Relaxed structures from a DFT study of interstitial Cu in Te (P3121)

They can include metastable forms and reference structures, such as a clean host or a free molecule. Learned potentials proposed many of the starting structures, and made any amorphous part.

A periodic cell (CuTe54, charge +1), relaxed in r2SCAN+rVV10:
55
Lattice="-13.4167 0 0 -6.7084 -11.6192 0 -6.7084 3.8731 11.8911" pbc="T T T"
Te -9.579 -8.821 0.02
Te -7.329 -4.962 0.025
Te -16.254 -4.917 0.003
Te -11.774 -4.89 0.015
Te -14.056 -1.094 0.015
Te -5.08 -1.081 0.015
Te -18.38 -8.859 0.061
Cu -15.932 -9.932 0.521
Te -7.806 -7.758 2.002
Te -14.483 -3.85 1.999
Te -5.536 -3.887 2.001
Te -10.011 -3.826 1.987
Te -12.291 -0.039 2.026
Te -7.858 0.037 2.025
Te -3.294 -0.002 1.994
Te -16.654 -7.69 2.076
Te -12.156 -7.631 2.056
Te -11.778 -2.819 3.949
Te -18.49 -6.712 4.003
Te -9.547 -6.724 3.96
Te -13.99 -6.644 3.966
Te -7.287 -2.874 3.963
Te -16.248 -2.832 3.955
Te -14.033 1.007 3.974
Te -9.598 1.034 4.01
Te -5.046 1.036 3.952
Te -22.985 -8.857 5.938
Te -14.043 -8.798 5.947
Te -18.494 -8.841 5.972
Te -20.715 -4.944 5.973
Te -16.263 -4.94 5.971
Te -11.79 -4.943 5.956
Te -18.493 -1.063 5.956
Te -14.052 -1.096 5.977
Te -9.6 -1.081 5.969
Te -21.151 -7.781 7.879
Te -16.684 -7.77 7.936
Te -12.27 -7.753 7.925
Te -9.998 -3.863 7.92
Te -18.913 -3.808 7.919
Te -16.705 0.019 7.935
Te -7.791 0.031 7.924
Te -14.486 -3.872 7.951
Te -12.253 -0.026 7.956
Te -22.969 -6.722 9.755
Te -20.685 -2.653 9.796
Te -18.44 -6.75 9.879
Te -13.999 -6.725 9.904
Te -11.721 -2.856 9.893
Te -16.248 -2.838 9.897
Te -14.004 1.004 9.908
Te -18.481 1.064 9.884
Te -9.547 1.063 9.9
Te -20.51 -4.732 11.812
Te -16.371 2.834 11.858

A periodic cell (CuTe54, charge -1), relaxed in r2SCAN+rVV10:
55
Lattice="-13.4167 0 0 -6.7084 -11.6192 0 -6.7084 3.8731 11.8911" pbc="T T T"
Te -9.573 -8.791 0.031
Te -16.309 -5.025 0.009
Te -7.322 -4.975 0.013
Te -11.774 -4.937 0.016
Cu -16.117 -9.921 0.583
Te -5.514 -3.858 1.988
Te -14.477 -3.834 1.985
Te -9.965 -3.8 1.978
Te -12.287 0.001 1.986
Te -3.292 0.022 1.986
Te -7.596 -7.721 2.057
Te -7.817 0.134 2.068
Te -16.417 -7.638 2.166
Te -11.943 -7.594 2.164
Te -18.441 -6.742 3.943
Te -16.249 -2.846 3.943
Te -11.753 -2.832 3.925
Te -9.421 -6.694 3.968
Te -13.856 -6.619 3.976
Te -7.275 -2.884 3.955
Te -14.033 1.011 3.951
Te -5.039 1.019 3.964
Te -9.6 1.071 4.033
Te -14.077 -8.8 5.944
Te -11.821 -4.989 5.888
Te -7.346 -5.027 5.894
Te -16.291 -4.945 5.927
Te -23.005 -8.849 5.962
Te -18.535 -8.809 5.971
Te -18.517 -1.102 5.965
Te -14.048 -1.067 5.962
Te -9.606 -1.082 5.98
Te -21.142 -7.722 7.908
Te -12.308 -7.737 7.943
Te -9.954 -3.875 7.919
Te -18.862 -3.813 7.936
Te -16.655 0.048 7.943
Te -7.773 0.047 7.937
Te -16.691 -7.71 7.974
Te -14.423 -3.862 7.968
Te -12.204 0.022 7.976
Te -23.049 -6.66 9.744
Te -20.674 -2.765 9.815
Te -14.169 -6.789 9.889
Te -18.524 -6.66 9.883
Te -11.728 -2.967 9.908
Te -16.185 -2.847 9.909
Te -18.506 1.02 9.869
Te -14.017 1.028 9.898
Te -9.619 0.975 9.888
Te -7.48 2.708 11.838
Te -16.403 2.911 11.81
Te -25.281 -5.14 11.856
Te -20.61 -4.76 11.867
Te -11.868 2.858 11.876

A periodic cell (CuTe54, charge +1), relaxed in r2SCAN+rVV10:
55
Lattice="-13.4167 0 0 -6.7084 -11.6192 0 -6.7084 3.8731 11.8911" pbc="T T T"
Te -9.582 -8.856 0.05
Te -18.51 -8.824 0.025
Te -14.046 -8.824 0.008
Te -16.255 -4.952 0.003
Te -11.814 -4.938 0.01
Te -7.338 -4.922 0.008
Te -14.023 -1.063 0.022
Te -5.108 -1.061 0.021
Te -9.551 -1.038 0.005
Te -14.433 -3.899 1.922
Te -9.979 -3.892 1.941
Te -12.25 -7.765 1.979
Te -7.766 -7.76 1.998
Te -16.705 -7.738 1.997
Te -5.574 -3.873 1.992
Te -12.203 0.039 1.976
Te -7.765 0.022 1.997
Te -3.319 0.008 2.003
Te -14.009 -6.755 3.93
Te -9.527 -6.748 3.948
Te -16.163 -2.847 3.901
Te -11.719 -2.763 3.873
Te -7.313 -2.841 3.949
Te -13.966 1.125 3.915
Te -18.446 -6.696 3.961
Te -5.082 1.039 3.962
Te -9.523 1.071 3.95
Cu -13.992 -3.393 5.271
Te -11.853 -4.888 5.943
Te -22.979 -8.827 5.959
Te -18.481 -8.782 5.969
Te -14.042 -8.827 5.96
Te -16.166 -4.959 6.013
Te -7.347 -4.939 5.958
Te -5.112 -1.062 5.97
Te -9.549 -1.018 5.978
Te -13.979 -0.844 6.049
Te -21.183 -7.731 7.936
Te -12.257 -7.734 7.939
Te -18.99 -3.861 7.937
Te -7.749 0.03 7.938
Te -16.698 -7.717 7.953
Te -10.029 -3.831 7.952
Te -16.768 0.024 7.966
Te -12.134 0.099 8.014
Te -14.465 -3.864 8.092
Te -22.949 -6.696 9.885
Te -18.483 -6.7 9.906
Te -14.001 -6.717 9.915
Te -20.738 -2.833 9.891
Te -11.761 -2.835 9.928
Te -18.508 1.067 9.912
Te -13.992 1.09 9.909
Te -9.517 1.059 9.904
Te -16.282 -2.843 9.97

A periodic cell (CuTe54, charge +1), relaxed in r2SCAN+rVV10:
55
Lattice="-13.4167 0 0 -6.7084 -11.6192 0 -6.7084 3.8731 11.8911" pbc="T T T"
Te -18.482 -8.826 0.044
Te -14.073 -8.797 0.015
Te -16.269 -4.976 0.031
Te -11.807 -4.965 0.019
Te -7.335 -4.941 0.015
Te -14.014 -1.147 0.025
Te -9.582 -1.052 0.007
Te -3.299 -0.058 1.883
Te -7.974 -7.795 2.021
Te -16.705 -7.737 2.022
Te -12.308 -7.7 1.988
Te -14.484 -3.905 2.017
Te -10.006 -3.906 2.006
Te -5.542 -3.869 1.991
Te -12.149 -0.112 1.95
Te -7.814 0.011 1.983
Cu -9.242 -9.553 3.601
Te -4.973 1.077 3.885
Te -18.463 -6.712 3.98
Te -14.046 -6.679 3.973
Te -9.664 -6.603 3.996
Te -16.24 -2.874 3.981
Te -11.758 -2.866 3.967
Te -7.295 -2.827 3.952
Te -9.537 1.04 3.95
Te -13.764 0.809 4.088
Te -18.446 -8.798 6.005
Te -14.051 -8.802 5.973
Te -16.294 -4.979 5.982
Te -11.791 -4.94 5.984
Te -7.324 -4.906 5.968
Te -18.459 -1.061 5.966
Te -9.559 -1.076 5.972
Te -9.587 -8.67 6.084
Te -14.002 -1.279 6.071
Te -18.95 -3.842 7.941
Te -16.703 -0.017 7.949
Te -7.764 -0.012 7.939
Te -21.135 -7.675 8.011
Te -16.671 -7.742 7.965
Te -12.287 -7.734 7.975
Te -14.508 -3.918 7.99
Te -9.973 -3.876 7.965
Te -12.194 -0.074 7.968
Te -22.96 -6.651 9.925
Te -18.495 -6.72 9.89
Te -14.014 -6.738 9.947
Te -11.747 -2.867 9.929
Te -20.728 -2.811 9.896
Te -16.302 -2.838 9.915
Te -18.463 1.027 9.897
Te -13.993 0.99 9.881
Te -9.519 1.005 9.9
Te -11.855 2.742 11.848
Te -16.417 -4.968 11.858

A periodic cell (CuTe54, charge -1), relaxed in r2SCAN+rVV10:
55
Lattice="-13.4167 0 0 -6.7084 -11.6192 0 -6.7084 3.8731 11.8911" pbc="T T T"
Te -16.113 -4.846 0.043
Te -14.161 -9.217 0.141
Te -11.958 -5.267 0.124
Te -9.705 -1.327 0.085
Te -12.301 -7.903 1.979
Te -16.697 -7.721 1.978
Te -7.761 -7.688 1.969
Te -10.097 -3.937 1.966
Te -14.388 -3.764 2.045
Te -5.556 -3.834 1.966
Te -7.837 -0.158 1.997
Te -12.218 0.081 1.99
Te -3.272 0.057 1.958
Te -18.463 -6.651 3.919
Te -13.971 -6.673 3.911
Te -9.524 -6.638 3.898
Te -7.328 -2.775 3.885
Te -16.225 -2.73 3.933
Te -13.994 1.123 3.931
Te -5.068 1.125 3.861
Te -11.753 -2.815 3.954
Te -9.519 1.027 3.953
Te -18.496 -8.824 5.938
Te -13.959 -8.722 5.94
Te -20.769 -5.041 5.92
Te -16.228 -4.912 5.929
Te -9.568 -1.104 5.926
Te -5.112 -1.113 5.923
Te -9.594 -8.853 5.954
Te -11.758 -4.938 5.988
Te -14.042 -1.061 5.977
Te -18.936 -3.901 7.814
Te -7.676 0.116 7.804
Te -21.236 -7.739 7.916
Te -16.701 -7.66 7.899
Te -12.146 -7.578 7.931
Te -14.459 -3.759 7.913
Te -9.909 -3.82 7.932
Te -16.826 0.044 7.914
Te -12.253 0.068 7.924
Te -13.944 -6.529 9.817
Te -20.67 -3.064 9.847
Te -9.394 1.208 9.789
Te -22.931 -6.73 9.924
Te -18.477 -6.654 9.868
Te -16.257 -2.746 9.858
Te -11.664 -2.748 9.854
Te -14.024 1.095 9.872
Te -18.566 1.163 9.872
Cu -20.699 -0.515 10.368
Te -16.237 -4.889 11.869
Te -11.759 -4.897 11.876
Te -14.021 -1.04 11.876
Te -11.74 2.835 11.864
Te -7.262 2.921 11.883

A periodic cell (CuTe54, charge -1), relaxed in r2SCAN+rVV10:
55
Lattice="-13.4167 0 0 -6.7084 -11.6192 0 -6.7084 3.8731 11.8911" pbc="T T T"
Te -9.519 -8.762 0.032
Te -5.107 -8.804 0.007
Te -7.306 -4.86 0.018
Te -0.629 -1.036 0.01
Te -5.027 -0.943 0.066
Te -12.275 -7.641 1.941
Te -16.693 -7.709 1.994
Te -7.687 -7.663 2.016
Te -10.144 -3.926 1.97
Te -14.476 -3.849 1.973
Te -5.419 -3.815 1.996
Cu -8.525 -1.98 2.019
Te -12.073 0.024 2.013
Te -3.04 0.123 2.066
Te -7.478 0.305 2.198
Te -14.055 -6.707 3.915
Te -11.844 -2.864 3.95
Te -18.453 -6.711 3.963
Te -9.484 -6.682 3.967
Te -16.208 -2.814 3.955
Te -7.135 -2.828 4.024
Te -13.874 1.065 3.954
Te -9.536 1.061 3.969
Te -4.77 1.221 4.008
Te -22.941 -8.832 5.932
Te -14.067 -8.793 5.914
Te -11.877 -4.936 5.925
Te -9.591 -1.058 5.936
Te -18.522 -8.817 5.955
Te -20.759 -5.05 6.025
Te -16.29 -4.902 5.979
Te -18.422 -0.951 5.977
Te -14.019 -1.017 5.995
Te -12.222 -7.705 7.949
Te -18.943 -3.851 7.936
Te -9.985 -3.843 7.948
Te -21.126 -7.671 7.976
Te -16.652 -7.682 7.964
Te -14.413 -3.802 7.965
Te -16.686 0.052 8
Te -12.174 0.083 7.981
Te -7.77 0.051 7.96
Te -20.889 -2.962 9.827
Te -22.976 -6.774 9.901
Te -18.396 -6.661 9.936
Te -13.979 -6.694 9.902
Te -16.225 -2.797 9.905
Te -11.792 -2.818 9.875
Te -18.698 0.899 9.854
Te -13.996 1.121 9.926
Te -9.581 1.101 9.896
Te -18.831 -1.273 11.698
Te -16.503 2.605 11.737
Te -20.865 -5.054 11.858
Te -9.632 -1.029 11.868

A periodic cell (CuTe54, charge -1, atomic moments summing to 1.2 μB), relaxed in r2SCAN+rVV10:
55
Lattice="-13.4167 0 0 -6.7084 -11.6192 0 -6.7084 3.8731 11.8911" pbc="T T T"
Te -14.143 -8.95 0.013
Te -5.096 -8.802 0.007
Te -9.501 -8.745 0.025
Te -7.27 -4.856 0.021
Te -0.617 -1.046 0.018
Te -4.991 -0.944 0.063
Te -12.278 -7.662 1.945
Te -16.717 -7.699 1.986
Te -7.688 -7.663 2.012
Te -10.177 -3.988 1.979
Te -14.495 -3.839 1.983
Te -5.412 -3.819 1.991
Cu -8.608 -1.983 2.03
Te -12.157 0.022 1.993
Te -3.111 0.125 2.055
Te -7.523 0.28 2.158
Te -14.026 -6.684 3.931
Te -18.462 -6.683 3.964
Te -9.471 -6.665 3.958
Te -11.836 -2.853 3.962
Te -16.221 -2.802 3.968
Te -7.145 -2.8 3.983
Te -13.912 1.066 3.959
Te -9.51 1.101 3.988
Te -4.828 1.23 3.992
Te -22.972 -8.88 5.944
Te -11.846 -4.937 5.947
Te -9.55 -1.034 5.939
Te -18.507 -8.84 5.978
Te -14.031 -8.787 5.951
Te -20.766 -5.093 6.033
Te -16.281 -4.945 5.985
Te -18.485 -1.062 5.993
Te -14.015 -1.063 6.005
Te -12.206 -7.687 7.947
Te -18.963 -3.858 7.92
Te -9.983 -3.817 7.937
Te -21.148 -7.706 7.958
Te -16.666 -7.686 7.962
Te -14.433 -3.806 7.963
Te -16.742 0.034 7.958
Te -12.174 0.061 7.97
Te -7.721 0.058 7.96
Te -18.666 0.962 9.832
Te -22.938 -6.742 9.89
Te -13.969 -6.651 9.882
Te -18.403 -6.633 9.925
Te -20.818 -2.904 9.854
Te -16.217 -2.772 9.9
Te -11.767 -2.772 9.866
Te -13.976 1.122 9.904
Te -9.526 1.112 9.888
Te -18.824 -1.294 11.732
Te -16.487 2.605 11.746
Te -9.6 -1.055 11.881

A periodic cell (CuTe54, charge +1), relaxed in r2SCAN+rVV10:
55
Lattice="-13.4167 0 0 -6.7084 -11.6192 0 -6.7084 3.8731 11.8911" pbc="T T T"
Te -9.528 -8.801 0.032
Te -7.258 -4.883 0.035
Te -14.026 -1.04 0.017
Te -5.021 -1.01 0.033
Te -16.705 -7.713 1.982
Te -12.266 -7.707 1.972
Te -7.716 -7.731 2.002
Te -5.398 -3.857 1.992
Te -14.503 -3.835 1.998
Cu -8.57 -2.253 1.996
Te -12.226 0.022 1.99
Te -7.746 0.145 1.989
Te -3.231 0.06 2.011
Te -10.266 -4.101 2.087
Te -14.018 -6.676 3.946
Te -9.495 -6.777 3.994
Te -18.445 -6.707 3.957
Te -7.103 -2.879 4.031
Te -16.234 -2.809 3.968
Te -11.897 -2.83 4.021
Te -13.965 1.056 3.953
Te -9.548 1.105 3.973
Te -4.981 1.114 3.968
Te -9.557 -1.036 5.949
Te -22.94 -8.845 5.98
Te -18.483 -8.809 5.968
Te -14.037 -8.79 5.958
Te -20.714 -5.043 6.027
Te -11.881 -4.959 5.973
Te -16.257 -4.926 5.979
Te -18.421 -0.988 6
Te -14.005 -1.04 5.975
Te -21.143 -7.669 7.937
Te -16.678 -7.719 7.947
Te -12.254 -7.709 7.937
Te -18.899 -3.861 7.93
Te -10.056 -3.815 7.912
Te -12.193 0.045 7.949
Te -7.766 0.044 7.928
Te -14.463 -3.841 7.96
Te -16.681 0.037 7.993
Te -22.931 -6.545 9.788
Te -20.705 -2.749 9.826
Te -18.429 -6.668 9.908
Te -14.005 -6.674 9.902
Te -16.218 -2.824 9.915
Te -11.794 -2.769 9.897
Te -18.507 1.077 9.89
Te -13.939 1.08 9.912
Te -9.535 1.089 9.896
Te -20.74 -4.835 11.844
Te -18.683 -1.11 11.798
Te -16.287 2.905 11.818
Te -11.793 -4.895 11.887
Te -9.566 -1.033 11.889

A periodic cell (CuTe117, charge +1), relaxed in r2SCAN+rVV10:
118
Lattice="11.1806 11.6192 5.9455 -11.1806 11.6192 -5.9455 -6.7084 11.6192 11.8911" pbc="T T T"
Te -10.044 11.626 -3.943
Te -5.066 8.749 -1.973
Te -7.387 12.679 -1.891
Te -9.574 16.567 -1.921
Te -5.047 16.576 -1.949
Te -5.053 6.698 0.007
Te -0.576 6.713 -0.001
Te -7.319 10.588 0.026
Te -2.829 10.593 -0.014
Te -9.549 14.487 0.029
Te -5.061 14.487 0.011
Te -0.602 14.463 -0.001
Te -11.766 18.358 -0.006
Te -7.301 18.361 0.003
Te -2.816 18.367 0
Te -0.607 22.214 -0.007
Te -1.07 3.884 1.994
Te 1.207 7.747 1.973
Te -3.269 7.759 1.972
Te -5.515 11.631 1.983
Te -1.036 11.629 1.958
Te 3.446 11.629 1.968
Te -12.236 15.516 1.986
Te -7.748 15.521 1.994
Te -3.274 15.517 1.983
Te 1.189 15.506 1.97
Te -14.444 19.376 1.966
Te -9.974 19.377 1.982
Te -5.51 19.383 1.983
Te -1.034 19.393 1.984
Te 3.426 19.394 1.976
Te -3.283 23.249 1.974
Te 3.473 3.948 2.071
Te -5.06 8.79 3.948
Te -0.584 8.795 3.939
Te 3.894 8.793 3.949
Te -2.818 12.665 3.939
Te 1.654 12.662 3.943
Te -0.592 16.554 3.946
Te -2.847 4.938 3.964
Te -7.305 12.669 3.957
Te 6.13 12.663 3.955
Te -9.541 16.539 3.974
Te -5.068 16.544 3.96
Te 3.877 16.529 3.957
Te -11.768 20.401 3.955
Te -7.301 20.406 3.97
Te -2.83 20.425 3.955
Te 1.642 20.429 3.958
Te -5.071 24.277 3.959
Te -0.63 24.304 3.972
Te -7.315 10.583 5.919
Te -2.809 10.578 5.892
Te 1.666 10.581 5.915
Te 6.129 10.592 5.932
Te -5.067 14.46 5.927
Te -0.577 14.486 5.919
Te 3.882 14.46 5.932
Te 8.354 14.467 5.943
Te -11.774 18.348 5.941
Te -7.303 18.338 5.949
Te -2.838 18.344 5.922
Te 1.649 18.352 5.927
Te -14.106 22.221 5.891
Te -9.551 22.235 5.935
Te -5.067 22.218 5.945
Te -0.599 22.234 5.945
Te -7.291 26.101 5.941
Te -2.84 26.107 5.944
Te -9.53 14.473 5.95
Cu -13.689 24.972 6.415
Te -0.967 11.575 7.829
Te -5.539 11.608 7.896
Te 3.456 11.604 7.9
Te -7.74 15.502 7.926
Te -3.265 15.496 7.889
Te 1.211 15.54 7.874
Te 5.659 15.498 7.914
Te -9.989 19.376 7.924
Te -5.513 19.356 7.933
Te -1.055 19.39 7.901
Te 3.431 19.379 7.912
Te -7.766 23.25 7.916
Te -3.282 23.256 7.923
Te 1.183 23.264 7.926
Te -5.513 27.126 7.923
Te -12.348 23.302 7.962
Te -9.888 27.22 8.002
Te -2.815 12.617 9.749
Te -0.564 16.693 9.805
Te 1.675 12.646 9.869
Te -7.283 12.662 9.904
Te -9.524 16.531 9.902
Te -5.002 16.519 9.898
Te 3.883 16.543 9.902
Te -7.295 20.396 9.91
Te -2.829 20.43 9.902
Te 1.646 20.437 9.885
Te -9.54 24.274 9.905
Te -5.067 24.285 9.904
Te -0.595 24.304 9.911
Te -7.302 28.157 9.917
Te -2.838 28.165 9.914
Te -5.051 32.02 9.905
Te -0.354 14.654 11.799
Te -4.96 14.452 11.936
Te 6.131 18.344 11.876
Te -2.791 18.366 11.876
Te 1.669 18.388 11.874
Te -5.048 22.214 11.878
Te -0.582 22.231 11.884
Te -2.825 26.094 11.889
Te -5.062 29.963 11.896
Te -1.016 19.394 13.863
Te 3.447 19.394 13.862
Te 1.207 23.254 13.863
Te -1.04 27.123 13.87
Te 1.661 20.428 15.847

A periodic cell (CuTe117, charge -1), relaxed in r2SCAN+rVV10:
118
Lattice="11.1806 11.6192 5.9455 -11.1806 11.6192 -5.9455 -6.7084 11.6192 11.8911" pbc="T T T"
Te -9.93 11.625 -3.968
Te -5.097 8.754 -1.997
Te -7.296 12.667 -1.99
Te -9.585 16.536 -1.97
Te -5.073 16.559 -1.977
Te -12.089 18.083 -0.234
Te -5.15 6.658 -0.055
Te -0.654 6.671 -0.053
Te -7.296 10.599 -0.005
Te -2.838 10.579 -0.003
Te -9.528 14.474 0.013
Te -5.055 14.476 -0.005
Te -0.595 14.461 -0.007
Te -2.813 18.346 -0.003
Te -7.306 18.361 0.013
Te -0.564 22.216 0.002
Te -14.476 19.321 1.941
Te -10.13 19.283 1.934
Te -1.081 3.848 1.95
Te 3.425 3.912 2.005
Te -3.316 7.676 1.957
Te 1.106 7.694 1.951
Te -5.502 11.616 1.981
Te -1.036 11.607 1.983
Te 3.377 11.587 1.99
Te -12.22 15.518 1.994
Te -7.725 15.518 1.997
Te -3.262 15.49 1.983
Te 1.198 15.482 1.984
Te -5.446 19.375 1.971
Te -1.012 19.366 1.977
Te 3.424 19.374 1.964
Cu -8.578 21.286 1.991
Te -3.132 23.272 2.017
Te -2.988 4.764 3.89
Te -0.847 8.552 3.866
Te -5.098 8.737 3.949
Te -11.817 20.371 3.948
Te 3.794 8.812 4.001
Te 1.58 12.532 3.984
Te -2.833 12.619 3.966
Te -7.279 12.661 3.969
Te 6.075 12.667 3.998
Te -5.034 16.532 3.976
Te -0.595 16.498 3.966
Te 3.818 16.466 3.951
Te -9.481 16.571 3.974
Te -2.78 20.404 3.968
Te 1.651 20.391 3.957
Te -7.14 20.468 3.993
Te -0.512 24.28 3.973
Te -4.798 24.361 4.061
Te 1.345 10.298 5.746
Te -7.286 10.592 5.943
Te -2.869 10.551 5.932
Te -0.608 14.431 5.946
Te 3.783 14.39 5.901
Te 8.316 14.44 5.908
Te -9.513 14.492 5.946
Te -11.81 18.312 5.936
Te 1.622 18.32 5.936
Te -14.004 22.215 5.923
Te -9.523 22.212 5.933
Te -2.84 25.951 5.938
Te -7.318 26.064 5.94
Te 6.131 10.658 6.016
Te -5.048 14.468 5.957
Te -7.291 18.296 5.96
Te -2.813 18.341 5.954
Te -0.546 22.223 5.969
Te -4.939 22.259 5.999
Te -5.485 11.623 7.925
Te -0.974 11.556 7.86
Te -7.741 15.516 7.938
Te -3.258 15.501 7.941
Te 1.195 15.48 7.92
Te 5.687 15.479 7.92
Te -10.02 19.349 7.914
Te -5.528 19.358 7.932
Te -1.03 19.384 7.937
Te 3.429 19.352 7.911
Te -12.225 23.248 7.918
Te -7.76 23.241 7.927
Te 1.235 23.265 7.948
Te -10.023 27.119 7.923
Te -5.512 27.094 7.917
Te -3.193 23.283 7.996
Te 3.685 11.898 8.125
Te -2.771 12.632 9.865
Te -7.278 12.658 9.907
Te 1.649 12.683 9.925
Te -9.585 16.526 9.896
Te -5.056 16.535 9.92
Te -0.592 16.527 9.909
Te 3.869 16.488 9.889
Te -7.333 20.385 9.893
Te -2.811 20.414 9.923
Te 1.656 20.395 9.909
Te -9.548 24.261 9.911
Te -5.071 24.282 9.926
Te -0.545 24.312 9.928
Te -7.302 28.132 9.893
Te -2.834 28.142 9.906
Te -5.052 32.006 9.892
Te -5.067 14.488 11.911
Te -0.634 14.47 11.888
Te 1.637 18.332 11.884
Te 6.048 18.301 11.872
Te -2.832 18.372 11.925
Te -5.092 22.19 11.873
Te -0.581 22.234 11.91
Te -2.842 26.067 11.879
Te -5.076 29.953 11.885
Te -1.068 19.417 13.911
Te 3.414 19.374 13.874
Te 1.184 23.267 13.899
Te -1.075 27.089 13.873
Te 1.639 20.427 15.865

A periodic cell (CuTe54, charge -1), relaxed in r2SCAN+rVV10:
55
Lattice="-13.4167 0 0 -6.7084 -11.6192 0 -6.7084 3.8731 11.8911" pbc="T T T"
Te -9.589 -8.739 -0.001
Te -7.313 -4.88 0.046
Te -7.744 0.085 1.846
Te -12.259 -7.67 1.929
Te -5.178 -3.951 1.917
Te -16.703 -7.736 1.961
Te -7.768 -7.67 1.996
Te -14.258 -3.885 2.015
Te -12.282 0.029 1.975
Te -3.249 0.055 1.995
Te -9.903 -3.626 2.165
Cu -8.857 -1.61 3.467
Te -18.453 -6.74 3.935
Te -14.039 -6.732 3.907
Te -9.532 -6.633 3.937
Te -16.122 -2.866 3.917
Te -11.947 -2.864 3.922
Te -14.019 1.045 3.948
Te -9.55 0.987 3.89
Te -5.035 1.031 3.941
Te -6.75 -2.937 4.061
Te -18.512 -8.82 5.941
Te -14.086 -8.835 5.907
Te -9.603 -8.787 5.924
Te -11.917 -4.961 5.948
Te -9.658 -1.179 5.905
Te -20.712 -5.015 6.021
Te -16.276 -4.914 5.974
Te -18.413 -1.078 5.986
Te -14.11 -1.068 5.955
Te -21.203 -7.701 7.909
Te -16.686 -7.713 7.93
Te -12.263 -7.714 7.925
Te -7.724 0.008 7.943
Te -18.907 -3.856 7.973
Te -14.476 -3.807 7.992
Te -10.063 -3.821 7.966
Te -12.25 0.018 7.962
Te -16.674 0.082 7.999
Te -23.04 -6.699 9.827
Te -20.86 -2.823 9.815
Te -18.469 -6.691 9.876
Te -14.053 -6.718 9.854
Te -11.913 -2.826 9.882
Te -16.318 -2.738 9.918
Te -18.54 0.996 9.925
Te -9.518 1.025 9.861
Te -13.948 1.064 9.933
Te -20.853 -4.899 11.784
Te -18.658 -1.16 11.807
Te -9.585 -1.075 11.823
Te -16.373 2.796 11.794
Te -11.866 -4.929 11.869
Te -11.731 2.823 11.885
Te -7.369 2.787 11.887

A periodic cell (CuTe54, charge +1), relaxed in HSE06:
55
Lattice="-13.4167 0 0 -6.7084 -11.6192 0 -6.7084 3.8731 11.8911" pbc="T T T"
Te -9.563 -8.789 0.02
Te -16.231 -4.88 0.003
Te -11.76 -4.863 0.012
Te -7.306 -4.934 0.024
Te -14.038 -1.063 0.018
Te -5.066 -1.044 0.02
Te -18.385 -8.8 0.074
Cu -15.944 -9.927 0.515
Te -7.829 -7.766 1.99
Te -14.509 -3.852 1.998
Te -5.563 -3.891 1.996
Te -10.037 -3.827 1.991
Te -12.314 -0.037 2.013
Te -7.89 0.014 2.024
Te -3.326 -0.006 1.994
Te -16.697 -7.658 2.076
Te -12.19 -7.634 2.053
Te -5.038 1.01 3.945
Te -18.487 -6.745 4.009
Te -13.978 -6.677 3.968
Te -9.518 -6.748 3.957
Te -16.231 -2.863 3.956
Te -7.267 -2.9 3.961
Te -11.763 -2.844 3.952
Te -14.015 0.978 3.97
Te -9.584 1.008 4.012
Te -22.965 -8.82 5.939
Te -14.028 -8.77 5.939
Te -18.475 -8.814 5.976
Te -20.696 -4.912 5.972
Te -16.242 -4.91 5.973
Te -11.774 -4.909 5.954
Te -14.033 -1.066 5.98
Te -9.573 -1.05 5.973
Te -18.476 -1.022 5.956
Te -21.178 -7.793 7.881
Te -16.715 -7.773 7.936
Te -12.309 -7.751 7.919
Te -10.031 -3.871 7.917
Te -18.949 -3.815 7.914
Te -16.737 0.014 7.936
Te -7.816 0.032 7.924
Te -14.517 -3.876 7.953
Te -12.283 -0.037 7.959
Te -22.976 -6.77 9.75
Te -20.675 -2.688 9.803
Te -18.433 -6.775 9.884
Te -13.979 -6.745 9.912
Te -16.233 -2.862 9.9
Te -11.707 -2.887 9.897
Te -18.463 1.039 9.883
Te -13.987 0.975 9.914
Te -9.53 1.033 9.896
Te -20.498 -4.703 11.823
Te -16.343 2.837 11.849

A periodic cell (CuTe54, charge -1), relaxed in HSE06:
55
Lattice="-13.4167 0 0 -6.7084 -11.6192 0 -6.7084 3.8731 11.8911" pbc="T T T"
Te -14.13 -8.935 0.006
Te -5.079 -8.774 0.015
Te -9.481 -8.732 0.029
Te -2.872 -4.878 0.004
Te -7.258 -4.815 0.026
Te -13.995 -1.008 0.016
Te -4.983 -0.894 0.098
Te -12.326 -7.657 1.923
Te -10.186 -3.886 1.922
Te -16.749 -7.724 1.989
Te -7.739 -7.681 1.999
Te -14.505 -3.862 1.97
Te -5.469 -3.816 1.992
Cu -8.543 -1.915 2.019
Te -12.127 -0.004 1.981
Te -3.071 0.115 2.064
Te -7.503 0.358 2.259
Te -14.023 -6.738 3.915
Te -9.475 -6.724 3.95
Te -11.813 -2.88 3.932
Te -18.437 -6.719 3.966
Te -16.178 -2.829 3.954
Te -7.122 -2.822 4.014
Te -13.825 1.055 3.951
Te -9.554 1.066 3.968
Te -4.666 1.217 4.03
Te -14.024 -8.75 5.93
Te -11.823 -4.88 5.931
Te -9.586 -0.993 5.908
Te -18.375 -0.89 5.948
Te -22.852 -8.781 5.954
Te -18.479 -8.748 5.982
Te -20.728 -4.984 6
Te -16.246 -4.845 5.979
Te -13.979 -0.944 5.996
Te -12.273 -7.737 7.927
Te -19.046 -3.864 7.941
Te -10.06 -3.878 7.935
Te -14.485 -3.812 7.948
Te -7.852 0.013 7.937
Te -21.155 -7.673 8.004
Te -16.709 -7.698 7.961
Te -16.75 0.042 8.017
Te -12.22 0.078 7.978
Te -20.925 -3.054 9.84
Te -18.748 0.81 9.843
Te -22.974 -6.87 9.942
Te -18.381 -6.686 9.948
Te -13.959 -6.738 9.902
Te -11.764 -2.859 9.895
Te -16.212 -2.824 9.912
Te -13.967 1.11 9.931
Te -9.543 1.054 9.916
Te -18.84 -1.26 11.668
Te -16.517 2.543 11.683
